Relaxed structures from a DFT study of Zn on Al's site in AlP (F-43m)

They can include metastable forms and reference structures, such as a clean host or a free molecule. Learned potentials proposed many of the starting structures, and made any amorphous part.

A periodic cell (Al26P27Zn, charge -1), relaxed in r2SCAN:
54
Lattice="-8.2175 0 8.2175 0 8.2175 8.2175 -8.2175 8.2175 0" pbc="T T T"
P -4.11 4.113 4.109
P -6.849 6.85 4.1
P -9.589 9.592 4.101
Al -5.481 5.485 5.482
Al -8.218 8.217 5.47
Al -10.953 10.957 5.481
P -6.845 4.104 6.846
P -9.588 6.848 6.847
P -4.1 6.85 6.85
P -12.333 9.592 6.845
P -6.848 9.589 6.848
P -9.587 12.339 6.847
Zn -8.215 0.011 8.218
Al -8.217 5.467 8.218
Al -10.965 8.217 8.217
Al -5.469 8.217 8.22
Al -13.71 10.942 8.242
Al -8.217 10.966 8.218
Al -10.939 13.712 8.246
P -9.589 4.103 9.59
P -12.334 6.85 9.587
P -6.847 6.848 9.588
P -15.074 9.582 9.578
P -9.587 9.589 9.587
P -4.101 9.591 9.591
P -12.325 12.326 9.582
P -6.847 12.339 9.587
P -9.577 15.08 9.578
Al -13.713 8.242 10.94
Al -16.41 10.942 10.943
Al -8.244 13.712 10.94
Al -10.942 16.409 10.944
Al -10.953 5.483 10.955
Al -8.216 8.217 10.966
Al -10.962 10.957 10.964
Al -5.482 10.956 10.953
Al -13.691 13.687 10.961
P -9.587 6.85 12.335
P -12.325 9.579 12.327
P -6.845 9.59 12.334
P -15.07 12.327 12.327
P -9.58 12.326 12.327
P -12.326 15.069 12.327
Al -10.938 8.242 13.715
Al -8.24 10.941 13.712
Al -13.689 10.957 13.691
Al -16.407 13.713 13.712
Al -10.96 13.686 13.692
Al -13.709 16.408 13.71
P -9.576 9.581 15.076
P -12.326 12.326 15.072
P -15.075 15.08 15.075
Al -10.941 10.94 16.411
Al -13.711 13.712 16.408

A periodic cell (Al26P27Zn, charge +1), relaxed in r2SCAN:
54
Lattice="-8.2175 0 8.2175 0 8.2175 8.2175 -8.2175 8.2175 0" pbc="T T T"
Al -2.721 0.016 2.706
Al -2.75 5.469 2.731
P -4.12 4.086 4.102
P -6.853 6.831 4.101
P -9.582 9.58 4.094
Al -2.75 2.729 5.47
Al -10.964 5.49 5.473
Al -5.488 5.471 5.472
Al -0.01 5.475 5.47
Al -8.218 8.213 5.467
P -6.862 4.091 6.843
P -9.593 6.848 6.843
P -4.117 6.831 6.838
P -6.852 9.579 6.836
P -9.599 12.304 6.839
P -12.345 9.577 6.852
Zn -8.216 0.035 8.198
Al -5.505 2.737 8.233
Al -8.228 5.478 8.209
Al -2.743 5.479 8.211
Al -10.971 8.212 8.217
Al -5.483 8.213 8.203
Al -8.226 10.948 8.211
Al -5.491 13.693 8.209
P -9.593 4.092 9.575
P -12.338 6.83 9.582
P -6.861 6.847 9.576
P -15.084 9.547 9.573
P -9.601 9.578 9.582
P -4.111 9.579 9.567
P -12.341 12.318 9.587
P -6.856 12.305 9.581
P -9.582 15.028 9.57
Al -8.2 2.738 10.932
Al -5.487 5.492 10.947
Al -13.713 8.226 10.942
Al -8.226 13.693 10.949
Al -8.235 8.212 10.953
Al -5.488 10.946 10.95
Al -10.971 10.954 10.956
P -9.602 6.83 12.318
P -12.335 9.567 12.319
P -6.872 9.577 12.326
P -15.066 12.318 12.312
P -9.604 12.318 12.324
P -12.334 15.07 12.318
Al -10.958 8.226 13.696
Al -5.514 8.229 13.712
Al -13.697 10.955 13.682
Al -8.254 10.953 13.706
P -9.588 9.546 15.065
P -12.329 12.318 15.051
P -15.091 15.023 15.068
Al -10.948 10.953 16.402

A periodic cell (Al26P27Zn, charge +1, atomic moments summing to 1 μB), relaxed in r2SCAN:
54
Lattice="-8.2175 0 8.2175 0 8.2175 8.2175 -8.2175 8.2175 0" pbc="T T T"
Al -5.483 5.481 0.006
Al -0.024 2.719 2.729
Al -8.21 5.481 2.736
Al -2.746 5.466 2.732
Al -5.472 8.205 2.745
P -4.118 4.103 4.102
P -6.851 6.84 4.112
P -9.595 9.572 4.115
Al -2.753 2.736 5.468
Al -5.488 5.465 5.475
Al -0.023 5.487 5.468
Al -8.222 8.205 5.48
Al -5.49 10.949 5.477
P -6.864 4.095 6.843
P -9.596 6.835 6.84
P -4.125 6.846 6.835
P -12.324 9.57 6.842
P -6.861 9.583 6.841
P -9.596 12.319 6.837
Al -5.492 2.719 8.191
Al -8.227 5.472 8.211
Al -2.748 5.487 8.187
Al -10.955 8.206 8.215
Al -5.497 8.209 8.205
Al -2.747 10.938 8.213
Al -8.224 10.957 8.21
P -9.593 4.094 9.575
P -12.324 6.839 9.582
P -6.86 6.84 9.577
P -15.051 9.562 9.606
P -9.592 9.584 9.574
P -4.13 9.575 9.575
P -12.335 12.316 9.581
P -6.854 12.318 9.579
P -9.608 15.049 9.605
Al -5.497 5.473 10.94
Al -8.232 8.209 10.942
Al -10.958 10.949 10.945
Al -2.758 8.231 10.953
Al -5.487 10.954 10.952
P -9.601 6.844 12.312
P -12.335 9.59 12.316
P -6.863 9.577 12.309
P -15.073 12.314 12.318
P -9.595 12.318 12.314
P -12.336 15.043 12.319
Al -10.971 8.221 13.683
Al -5.487 8.228 13.679
Al -8.23 10.94 13.691
Al -10.96 13.685 13.693
P -9.611 9.567 15.044
P -15.054 15.049 15.049
P -12.335 12.314 15.056
Zn -8.233 8.248 16.41

A periodic cell (Al26P27Zn, atomic moments summing to 0.5 μB), relaxed in r2SCAN:
54
Lattice="-8.2175 0 8.2175 0 8.2175 8.2175 -8.2175 8.2175 0" pbc="T T T"
Al -2.714 0.004 2.717
P -4.102 4.1 4.103
P -6.84 6.842 4.101
P -9.575 9.586 4.1
Al -5.494 0.004 5.496
Al -10.954 5.483 5.478
Al -5.474 5.476 5.474
Al -8.207 8.214 5.47
Al -10.951 10.951 5.476
P -6.843 4.101 6.845
P -9.578 6.849 6.846
P -4.099 6.841 6.84
P -6.84 9.585 6.843
P -9.585 12.321 6.844
P -12.328 9.587 6.854
Zn -8.215 0.033 8.218
Al -8.212 5.473 8.215
Al -10.954 8.214 8.218
Al -5.466 8.214 8.209
Al -13.706 10.954 8.24
Al -8.212 10.956 8.214
Al -10.946 13.702 8.225
P -9.581 4.101 9.583
P -12.325 6.845 9.587
P -6.844 6.85 9.58
P -15.067 9.567 9.577
P -9.585 9.587 9.586
P -4.099 9.585 9.577
P -12.325 12.326 9.59
P -6.842 12.322 9.585
P -9.57 15.049 9.573
Al -13.702 8.236 10.945
Al -16.407 10.951 10.938
Al -8.224 13.701 10.949
Al -10.949 5.479 10.952
Al -5.475 5.484 10.956
Al -8.217 8.213 10.957
Al -10.956 10.957 10.961
Al -5.476 10.951 10.953
P -9.586 6.845 12.327
P -12.321 9.579 12.324
P -6.853 9.586 12.329
P -15.059 12.323 12.32
P -9.586 12.326 12.327
P -12.321 15.073 12.323
Al -10.942 8.236 13.704
Al -13.684 10.958 13.689
Al -8.238 10.952 13.709
Al -16.422 13.703 13.699
P -9.573 9.567 15.068
P -12.317 12.323 15.064
P -15.07 15.048 15.07
Al -10.934 10.948 16.41
Al -13.698 13.703 16.424

A periodic cell (Al63P64Zn, charge -1), relaxed in r2SCAN:
128
Lattice="-10.9567 0 10.9567 0 10.9567 10.9567 -10.9567 10.9567 0" pbc="T T T"
P -4.109 4.111 4.108
P -6.849 6.851 4.108
P -9.587 9.588 4.101
P -12.328 12.329 4.102
Al -5.478 5.481 5.478
Al -8.224 8.224 5.473
Al -10.957 10.957 5.464
Al -13.691 13.692 5.473
P -6.848 4.111 6.848
P -9.588 6.847 6.845
P -4.108 6.851 6.849
P -12.325 9.589 6.845
P -6.846 9.589 6.845
P -15.068 12.328 6.845
P -9.589 12.326 6.845
P -12.326 15.07 6.845
Al -8.223 5.475 8.223
Al -10.959 8.215 8.215
Al -5.473 8.224 8.223
Al -13.698 10.955 8.214
Al -8.215 10.959 8.215
Al -16.44 13.692 8.222
Al -10.955 13.699 8.215
Al -13.69 16.441 8.223
P -9.585 4.104 9.586
P -12.325 6.846 9.589
P -6.845 6.847 9.588
P -15.068 9.59 9.588
P -9.586 9.587 9.586
P -4.101 9.587 9.587
P -17.811 12.329 9.585
P -12.327 12.328 9.586
P -6.845 12.325 9.589
P -15.068 15.07 9.587
P -9.589 15.07 9.589
P -12.327 17.814 9.586
Zn -10.956 0.003 10.957
Al -10.956 5.464 10.957
Al -13.698 8.215 10.954
Al -8.215 8.215 10.959
Al -16.45 10.957 10.956
Al -10.957 10.957 10.957
Al -5.463 10.957 10.958
Al -19.189 13.68 10.978
Al -13.698 13.699 10.958
Al -8.215 13.699 10.955
Al -16.435 16.435 10.965
Al -10.957 16.45 10.957
Al -13.679 19.19 10.98
P -12.328 4.104 12.328
P -15.068 6.847 12.325
P -9.588 6.846 12.325
P -17.812 9.588 12.326
P -12.327 9.587 12.327
P -6.845 9.589 12.325
P -20.542 12.33 12.328
P -15.068 12.326 12.324
P -9.586 12.328 12.327
P -4.102 12.329 12.328
P -17.804 15.067 12.324
P -12.325 15.069 12.325
P -6.846 15.07 12.326
P -15.067 17.804 12.325
P -9.587 17.814 12.326
P -12.328 20.544 12.328
Al -13.691 5.475 13.691
Al -16.44 8.224 13.69
Al -10.954 8.215 13.698
Al -19.191 10.979 13.679
Al -13.698 10.959 13.699
Al -8.215 10.955 13.699
Al -21.892 13.68 13.68
Al -16.439 13.696 13.697
Al -10.958 13.699 13.699
Al -5.474 13.692 13.691
Al -19.173 16.43 13.697
Al -13.697 16.439 13.698
Al -8.223 16.441 13.69
Al -16.431 19.172 13.698
Al -10.98 19.191 13.679
Al -13.681 21.891 13.681
P -12.326 6.847 15.068
P -15.068 9.589 15.068
P -9.588 9.589 15.068
P -17.804 12.325 15.066
P -12.324 12.325 15.068
P -6.846 12.328 15.068
P -20.546 15.067 15.066
P -15.065 15.064 15.065
P -9.587 15.07 15.068
P -17.804 17.804 15.066
P -12.325 17.804 15.067
P -15.067 20.546 15.067
Al -13.69 8.224 16.44
Al -16.435 10.967 16.435
Al -10.956 10.957 16.45
Al -19.173 13.696 16.43
Al -13.696 13.696 16.441
Al -8.222 13.692 16.44
Al -21.904 16.435 16.435
Al -16.434 16.433 16.435
Al -10.966 16.435 16.435
Al -19.172 19.172 16.439
Al -13.697 19.172 16.431
Al -16.435 21.906 16.435
P -12.326 9.587 17.812
P -15.066 12.324 17.804
P -9.585 12.328 17.811
P -17.804 15.064 17.805
P -12.323 15.067 17.804
P -20.545 17.804 17.803
P -15.065 17.804 17.805
P -17.802 20.546 17.802
Al -13.679 10.978 19.191
Al -16.429 13.696 19.174
Al -10.977 13.68 19.19
Al -19.172 16.439 19.173
Al -13.696 16.429 19.174
Al -21.89 19.19 19.19
Al -16.438 19.172 19.173
Al -19.189 21.891 19.189
P -12.327 12.329 20.542
P -15.066 15.067 20.546
P -17.803 17.804 20.545
P -20.542 20.544 20.541
Al -13.68 13.68 21.892
Al -16.435 16.435 21.904
Al -19.19 19.191 21.89

A periodic cell (Al63P64Zn, atomic moments summing to 0.5 μB), relaxed in r2SCAN:
128
Lattice="-10.9567 0 10.9567 0 10.9567 10.9567 -10.9567 10.9567 0" pbc="T T T"
Al -2.713 0.006 2.713
Al -5.481 8.219 2.739
P -4.108 4.105 4.107
P -6.848 6.843 4.108
P -9.583 9.585 4.107
P -12.316 12.329 4.102
Al -5.479 0.01 5.479
Al -2.734 2.738 5.473
Al -5.479 5.477 5.478
Al -13.692 8.224 5.479
Al -8.218 8.218 5.476
Al -2.74 8.219 5.48
Al -10.95 10.956 5.471
P -6.85 4.105 6.849
P -9.589 6.846 6.847
P -4.109 6.843 6.847
P -12.323 9.592 6.848
P -6.846 9.586 6.845
P -15.065 12.325 6.848
P -9.585 12.327 6.846
P -12.324 15.063 6.844
Al -8.245 0.008 8.244
Al -5.484 2.737 8.223
Al -13.696 5.483 8.219
Al -8.221 5.478 8.22
Al -16.436 8.224 8.223
Al -10.955 8.219 8.216
Al -5.477 8.218 8.217
Al -13.695 10.956 8.22
Al -8.214 10.958 8.214
Al -10.954 13.697 8.216
Al -13.697 16.43 8.217
Al -10.956 19.18 8.225
P -9.589 4.107 9.589
P -6.848 6.846 9.588
P -12.325 6.852 9.589
P -15.067 9.591 9.591
P -9.587 9.59 9.586
P -4.107 9.584 9.582
P -17.812 12.329 9.598
P -12.327 12.329 9.587
P -6.846 12.327 9.585
P -15.069 15.063 9.589
P -9.585 15.067 9.585
P -12.33 17.795 9.584
Al -5.47 10.956 10.95
Zn -10.961 0.04 10.961
Al -10.957 5.478 10.957
Al -5.479 5.479 10.959
Al -13.697 8.219 10.959
Al -8.217 8.22 10.955
Al -16.443 10.956 10.964
Al -10.957 10.959 10.957
Al -19.189 13.695 10.98
Al -13.699 13.696 10.96
Al -8.216 13.696 10.954
Al -10.958 16.437 10.957
Al -13.689 19.179 10.959
Al -8.227 19.181 10.955
P -12.325 4.106 12.325
P -15.067 6.845 12.325
P -9.589 6.853 12.325
P -17.808 9.586 12.331
P -12.328 9.59 12.327
P -6.848 9.592 12.322
P -20.538 12.323 12.333
P -15.069 12.327 12.329
P -9.588 12.328 12.326
P -4.102 12.328 12.316
P -17.804 15.071 12.329
P -12.33 15.066 12.329
P -6.845 15.063 12.324
P -15.07 17.803 12.328
P -9.585 17.796 12.329
P -12.323 20.515 12.324
Al -13.693 5.478 13.693
Al -8.219 5.483 13.696
Al -10.959 8.219 13.697
Al -5.478 8.225 13.692
Al -19.183 10.975 13.689
Al -13.7 10.958 13.7
Al -8.22 10.956 13.695
Al -21.89 13.695 13.682
Al -16.44 13.699 13.7
Al -10.96 13.696 13.698
Al -5.474 13.694 13.69
Al -13.698 16.44 13.699
Al -8.218 16.431 13.696
Al -10.96 19.178 13.69
P -12.326 6.846 15.067
P -15.069 9.585 15.068
P -9.591 9.591 15.067
P -17.802 12.326 15.069
P -12.33 12.327 15.068
P -6.849 12.325 15.064
P -20.543 15.071 15.067
P -15.069 15.069 15.069
P -9.589 15.063 15.068
P -17.805 17.812 15.065
P -12.328 17.803 15.071
P -15.059 20.549 15.059
Al -10.954 5.48 16.435
Al -8.222 8.224 16.436
Al -16.435 10.963 16.435
Al -10.964 10.956 16.442
Al -19.172 13.699 16.432
Al -13.699 13.699 16.44
Al -8.224 13.694 16.439
Al -16.435 16.445 16.436
Al -10.96 16.436 16.436
P -12.332 9.585 17.807
P -15.069 12.326 17.802
P -9.598 12.329 17.811
P -17.801 15.067 17.802
P -12.329 15.072 17.803
P -20.543 17.803 17.802
P -15.065 17.812 17.806
P -17.813 20.548 17.812
Al -13.689 10.974 19.182
Al -16.431 13.698 19.173
Al -10.981 13.696 19.188
Al -19.172 16.439 19.172
P -12.332 12.323 20.536
P -15.067 15.07 20.543
P -17.803 17.804 20.543
P -20.55 20.518 20.547
Al -13.681 13.694 21.89
Al -16.436 16.436 21.91

A periodic cell (Al26P27Zn, net moment 1 μB), relaxed in HSE06:
54
Lattice="-8.2175 0 8.2175 0 8.2175 8.2175 -8.2175 8.2175 0" pbc="T T T"
Al -5.47 5.473 0.004
Al -2.719 0.019 2.722
Al -5.469 2.736 2.737
Al -8.208 5.474 2.742
P -4.106 4.106 4.106
P -6.837 6.847 4.106
P -9.571 9.588 4.106
Al -5.492 0.024 5.492
Al -2.737 2.737 5.471
Al -10.945 5.479 5.481
Al -5.475 5.476 5.478
Al -8.206 8.212 5.474
P -6.845 4.104 6.846
P -4.105 6.848 6.84
P -9.581 6.853 6.849
P -6.84 9.587 6.842
P -9.583 12.313 6.843
P -12.321 9.589 6.854
Zn -8.216 0.045 8.218
Al -8.212 5.475 8.213
Al -2.738 5.474 8.208
Al -10.954 8.214 8.222
Al -5.473 8.212 8.209
Al -8.212 10.949 8.215
Al -13.702 10.957 8.233
P -9.579 4.105 9.582
P -12.321 6.846 9.589
P -6.847 6.851 9.583
P -15.052 9.584 9.594
P -9.585 9.589 9.588
P -4.102 9.587 9.572
P -12.322 12.326 9.589
P -6.843 12.314 9.586
P -9.587 15.021 9.589
Al -5.477 5.481 10.949
Al -13.695 8.231 10.949
Al -16.409 10.958 10.944
Al -10.951 5.473 10.951
Al -8.219 8.214 10.956
Al -10.957 10.954 10.96
P -9.588 6.844 12.32
P -12.321 9.581 12.324
P -6.853 9.592 12.321
P -15.054 12.328 12.324
P -9.586 12.325 12.324
P -12.323 15.065 12.327
Al -8.219 5.474 13.689
Al -10.945 8.23 13.697
Al -13.685 10.954 13.688
Al -8.233 10.955 13.705
P -9.591 9.584 15.053
P -12.321 12.328 15.056
P -15.056 15.021 15.058
Al -10.94 10.958 16.413

A periodic cell (Al26P27Zn, charge -1), relaxed in HSE06:
54
Lattice="-8.2175 0 8.2175 0 8.2175 8.2175 -8.2175 8.2175 0" pbc="T T T"
P -4.108 4.115 4.109
P -6.848 6.851 4.104
P -9.59 9.591 4.106
Al -5.481 5.483 5.481
Al -8.217 8.217 5.472
Al -10.955 10.957 5.481
P -6.846 4.107 6.847
P -9.588 6.849 6.847
P -4.104 6.85 6.849
P -12.329 9.591 6.846
P -6.847 9.59 6.848
P -9.588 12.334 6.848
Zn -8.216 0.006 8.218
Al -8.217 5.471 8.218
Al -10.962 8.217 8.218
Al -5.471 8.216 8.219
Al -13.705 10.945 8.239
Al -8.217 10.963 8.218
Al -10.944 13.707 8.242
P -9.587 4.108 9.589
P -6.847 6.849 9.589
P -12.332 6.851 9.585
P -15.061 9.596 9.591
P -9.587 9.59 9.588
P -4.106 9.591 9.59
P -12.326 12.328 9.585
P -6.848 12.334 9.588
P -9.593 15.065 9.593
Al -13.708 8.24 10.944
Al -16.413 10.944 10.947
Al -8.241 13.708 10.945
Al -10.946 16.413 10.947
Al -10.954 5.483 10.954
Al -8.216 8.217 10.964
Al -10.961 10.958 10.963
Al -5.48 10.958 10.955
Al -13.691 13.688 10.961
P -9.586 6.849 12.332
P -12.325 9.584 12.328
P -6.845 9.591 12.329
P -15.069 12.328 12.326
P -9.583 12.327 12.327
P -12.325 15.068 12.326
Al -10.942 8.239 13.71
Al -8.238 10.944 13.708
Al -13.69 10.958 13.691
Al -16.411 13.707 13.71
Al -10.959 13.687 13.693
Al -13.704 16.412 13.706
P -9.59 9.595 15.062
P -12.325 12.327 15.07
P -15.059 15.065 15.059
Al -10.945 10.944 16.416
Al -13.708 13.707 16.412

A periodic cell (Al26P27Zn, net moment 1 μB), relaxed in HSE06:
54
Lattice="-8.2175 0 8.2175 0 8.2175 8.2175 -8.2175 8.2175 0" pbc="T T T"
Al -5.472 5.471 0.025
Zn -0.068 0.101 0.069
Al -2.723 0.007 2.725
Al -5.47 2.735 2.737
Al -8.219 5.475 2.75
P -4.106 4.108 4.107
P -6.843 6.848 4.109
P -9.577 9.588 4.101
Al -5.493 0.051 5.494
Al -8.237 2.749 5.488
Al -2.736 2.735 5.472
Al -10.955 5.483 5.488
Al -5.478 5.477 5.479
Al -0.023 5.472 5.473
Al -8.213 8.213 5.475
Al -5.477 10.955 5.479
P -6.847 4.112 6.848
P -4.107 6.848 6.844
P -6.848 9.588 6.849
P -9.585 6.855 6.852
P -12.323 9.603 6.861
P -9.594 12.32 6.851
Al -8.216 5.475 8.218
Al -2.747 5.475 8.221
Al -10.957 8.217 8.223
Al -5.474 8.213 8.214
Al -13.704 10.967 8.239
Al -8.217 10.953 8.219
P -9.583 4.103 9.584
P -12.324 6.852 9.595
P -6.851 6.855 9.586
P -15.037 9.591 9.595
P -9.591 9.594 9.592
P -4.1 9.587 9.578
P -12.33 12.335 9.595
P -6.85 12.32 9.595
P -9.583 15.019 9.585
Al -16.413 10.952 10.945
Al -10.952 5.473 10.953
Al -5.486 5.484 10.958
Al -13.7 8.231 10.959
Al -8.221 8.217 10.959
Al -10.963 10.961 10.966
P -9.594 6.852 12.324
P -12.328 9.588 12.329
P -6.86 9.603 12.323
P -15.064 12.33 12.329
P -9.593 12.335 12.331
P -12.335 15.073 12.337
Al -10.956 8.231 13.701
P -9.593 9.592 15.037
P -15.035 15.011 15.037
P -12.328 12.33 15.066
Al -10.943 10.952 16.415

A periodic cell (Al26P27Zn, charge +1), relaxed in HSE06:
54
Lattice="-8.2175 0 8.2175 0 8.2175 8.2175 -8.2175 8.2175 0" pbc="T T T"
Al -2.726 0.03 2.711
Al -2.75 5.469 2.73
P -4.119 4.09 4.101
P -6.851 6.833 4.104
P -9.58 9.58 4.1
Al -5.509 0.027 5.489
Al -2.753 2.731 5.468
Al -10.96 5.489 5.476
Al -5.488 5.468 5.471
Al -0.018 5.469 5.463
Al -8.216 8.211 5.471
P -6.864 4.096 6.845
P -9.593 6.849 6.843
P -4.121 6.833 6.834
P -6.852 9.581 6.836
P -9.598 12.298 6.837
P -12.339 9.576 6.856
Zn -8.221 0.042 8.203
Al -5.5 2.744 8.228
Al -8.227 5.481 8.211
Al -2.752 5.47 8.197
Al -10.967 8.209 8.22
Al -5.486 8.211 8.2
Al -8.227 10.943 8.21
Al -5.483 13.685 8.22
P -9.592 4.096 9.574
P -12.335 6.833 9.584
P -6.86 6.85 9.576
P -15.069 9.562 9.588
P -9.602 9.58 9.584
P -4.117 9.578 9.564
P -12.34 12.318 9.59
P -6.856 12.298 9.581
P -9.602 15.003 9.586
Al -8.205 2.745 10.936
Al -5.492 5.491 10.943
Al -13.707 8.224 10.947
Al -8.239 8.209 10.95
Al -5.485 10.948 10.953
Al -10.97 10.952 10.955
Al -8.215 13.687 10.955
P -9.604 6.83 12.315
P -12.335 9.571 12.319
P -6.875 9.577 12.319
P -15.063 12.318 12.314
P -9.606 12.319 12.322
P -12.334 15.063 12.318
Al -10.963 8.224 13.69
Al -13.698 10.952 13.684
Al -8.248 10.959 13.7
P -12.33 12.319 15.048
P -9.603 9.562 15.05
P -15.071 15.003 15.053
Al -10.953 10.959 16.408

A periodic cell (Al26P27Zn, net moment 1 μB), relaxed in DD-RSH-CAM:
54
Lattice="-8.2175 0 8.2175 0 8.2175 8.2175 -8.2175 8.2175 0" pbc="T T T"
Al -5.467 5.47 0.005
Al -2.723 0.021 2.727
Al -5.469 2.736 2.737
Al -8.208 5.471 2.745
P -4.106 4.106 4.106
P -6.837 6.847 4.106
P -9.571 9.589 4.107
Al -5.488 0.026 5.488
Al -2.737 2.737 5.471
Al -10.944 5.479 5.481
Al -5.475 5.475 5.478
Al -8.206 8.211 5.474
P -6.844 4.105 6.846
P -4.106 6.848 6.839
P -9.581 6.854 6.849
P -6.841 9.587 6.842
P -9.583 12.312 6.843
P -12.32 9.59 6.854
Zn -8.216 0.04 8.219
Al -8.212 5.475 8.213
Al -2.741 5.471 8.207
Al -10.954 8.214 8.223
Al -5.473 8.212 8.209
Al -8.212 10.949 8.215
Al -13.699 10.96 8.233
P -9.579 4.106 9.582
P -12.32 6.846 9.589
P -6.848 6.852 9.583
P -15.042 9.595 9.604
P -9.585 9.588 9.587
P -4.103 9.588 9.572
P -12.322 12.326 9.591
P -6.843 12.314 9.586
P -9.601 15.01 9.603
Al -5.477 5.481 10.948
Al -16.409 10.961 10.947
Al -10.952 5.472 10.952
Al -13.692 8.232 10.952
Al -8.219 8.214 10.957
Al -10.957 10.953 10.96
P -9.588 6.844 12.319
P -12.321 9.583 12.324
P -6.853 9.593 12.32
P -15.052 12.328 12.324
P -9.588 12.325 12.324
P -12.323 15.062 12.327
Al -8.219 5.471 13.685
Al -10.947 8.23 13.695
Al -13.685 10.953 13.689
Al -8.233 10.958 13.703
P -9.601 9.594 15.044
P -15.041 15.01 15.043
P -12.321 12.327 15.054
Al -10.943 10.96 16.413

A periodic cell (Al26P27Zn, charge -1), relaxed in DD-RSH-CAM:
54
Lattice="-8.2175 0 8.2175 0 8.2175 8.2175 -8.2175 8.2175 0" pbc="T T T"
P -4.108 4.115 4.109
P -6.848 6.851 4.104
P -9.59 9.592 4.107
Al -5.481 5.483 5.481
Al -8.217 8.217 5.472
Al -10.955 10.957 5.481
P -6.846 4.108 6.847
P -9.588 6.85 6.847
P -4.104 6.85 6.848
P -12.328 9.591 6.846
P -6.847 9.59 6.848
P -9.588 12.334 6.848
Zn -8.216 0.004 8.218
Al -8.217 5.471 8.218
Al -10.962 8.217 8.218
Al -5.471 8.216 8.219
Al -13.701 10.948 8.239
Al -8.217 10.963 8.218
Al -10.947 13.704 8.241
P -9.588 4.109 9.589
P -6.847 6.849 9.588
P -12.331 6.851 9.586
P -15.05 9.607 9.601
P -9.586 9.59 9.588
P -4.107 9.591 9.59
P -12.326 12.328 9.587
P -6.848 12.334 9.588
P -9.605 15.054 9.605
Al -13.705 8.239 10.947
Al -8.24 13.704 10.949
Al -10.955 5.483 10.954
Al -8.216 8.216 10.964
Al -16.414 10.947 10.95
Al -10.96 10.957 10.963
Al -5.48 10.958 10.955
Al -13.692 13.688 10.961
Al -10.95 16.414 10.951
P -9.586 6.849 12.331
P -12.325 9.586 12.328
P -6.845 9.592 12.329
P -15.066 12.327 12.326
P -9.585 12.327 12.327
P -12.325 15.066 12.326
Al -10.945 8.238 13.707
Al -8.237 10.947 13.704
Al -13.69 10.958 13.692
Al -16.411 13.703 13.706
Al -10.959 13.688 13.693
Al -13.7 16.414 13.702
P -15.047 15.054 15.048
P -9.6 9.606 15.053
P -12.325 12.327 15.067
Al -10.948 10.947 16.417
Al -13.704 13.703 16.412

A periodic cell (Al26P27Zn, net moment 1 μB), relaxed in DD-RSH-CAM:
54
Lattice="-8.2175 0 8.2175 0 8.2175 8.2175 -8.2175 8.2175 0" pbc="T T T"
Al -5.467 5.467 0.028
Zn -0.064 0.095 0.064
Al -2.727 0.009 2.728
Al -5.47 2.736 2.737
Al -2.734 5.471 2.736
Al -8.219 5.471 2.753
P -4.108 4.11 4.109
P -6.843 6.849 4.107
P -9.577 9.588 4.103
Al -5.489 0.055 5.491
Al -2.736 2.736 5.471
Al -8.237 2.751 5.485
Al -10.955 5.483 5.489
Al -5.479 5.478 5.481
Al -0.025 5.468 5.469
Al -8.211 8.212 5.476
Al -5.477 10.955 5.48
P -6.847 4.111 6.848
P -4.106 6.848 6.844
P -6.848 9.589 6.849
P -9.585 6.856 6.852
P -12.322 9.605 6.861
P -9.594 12.32 6.85
Al -8.215 5.476 8.216
Al -2.751 5.472 8.221
Al -10.958 8.216 8.223
Al -5.474 8.212 8.213
Al -13.701 10.969 8.239
Al -8.217 10.954 8.219
P -9.582 4.105 9.583
P -12.323 6.853 9.597
P -6.851 6.856 9.587
P -15.025 9.604 9.607
P -9.591 9.593 9.592
P -4.102 9.587 9.578
P -12.33 12.335 9.597
P -6.85 12.321 9.595
P -9.598 15.005 9.6
Al -16.415 10.954 10.947
Al -5.487 5.484 10.958
Al -13.697 8.232 10.961
Al -8.222 8.217 10.959
Al -10.963 10.96 10.965
P -9.596 6.852 12.324
P -12.328 9.59 12.329
P -6.86 9.605 12.322
P -15.064 12.329 12.328
P -9.595 12.334 12.332
P -12.335 15.073 12.337
Al -10.959 8.232 13.698
P -9.605 9.604 15.026
P -15.018 14.995 15.019
P -12.327 12.329 15.066
Al -10.945 10.953 16.416

A periodic cell (Al26P27Zn, charge +1), relaxed in DD-RSH-CAM:
54
Lattice="-8.2175 0 8.2175 0 8.2175 8.2175 -8.2175 8.2175 0" pbc="T T T"
Al -2.731 0.032 2.716
Al -2.75 5.469 2.73
P -4.119 4.09 4.101
P -6.851 6.833 4.104
P -9.58 9.58 4.101
Al -5.504 0.029 5.484
Al -2.753 2.731 5.467
Al -10.959 5.49 5.477
Al -5.488 5.468 5.471
Al -0.018 5.466 5.46
Al -8.216 8.211 5.47
P -6.864 4.096 6.845
P -9.592 6.849 6.843
P -4.121 6.832 6.833
P -6.852 9.58 6.836
P -9.599 12.297 6.836
P -12.338 9.577 6.856
Zn -8.22 0.037 8.203
Al -5.497 2.746 8.228
Al -8.227 5.481 8.211
Al -2.755 5.467 8.197
Al -10.967 8.21 8.22
Al -5.485 8.211 8.2
Al -8.227 10.943 8.21
Al -5.48 13.682 8.22
P -9.592 4.096 9.575
P -12.334 6.832 9.584
P -6.861 6.85 9.575
P -15.059 9.573 9.598
P -9.601 9.579 9.583
P -4.118 9.579 9.564
P -12.34 12.318 9.592
P -6.856 12.298 9.582
P -9.617 14.992 9.601
Al -8.205 2.747 10.939
Al -5.492 5.492 10.943
Al -13.704 8.224 10.95
Al -8.238 8.209 10.951
Al -5.485 10.948 10.953
Al -10.97 10.952 10.955
Al -8.216 13.684 10.958
P -9.604 6.83 12.315
P -12.335 9.573 12.319
P -6.874 9.578 12.318
P -15.061 12.318 12.314
P -9.608 12.318 12.322
P -12.334 15.06 12.318
Al -10.965 8.224 13.688
Al -13.698 10.952 13.684
Al -8.248 10.962 13.698
P -9.613 9.572 15.041
P -12.33 12.318 15.045
P -15.056 14.991 15.038
Al -10.956 10.962 16.408
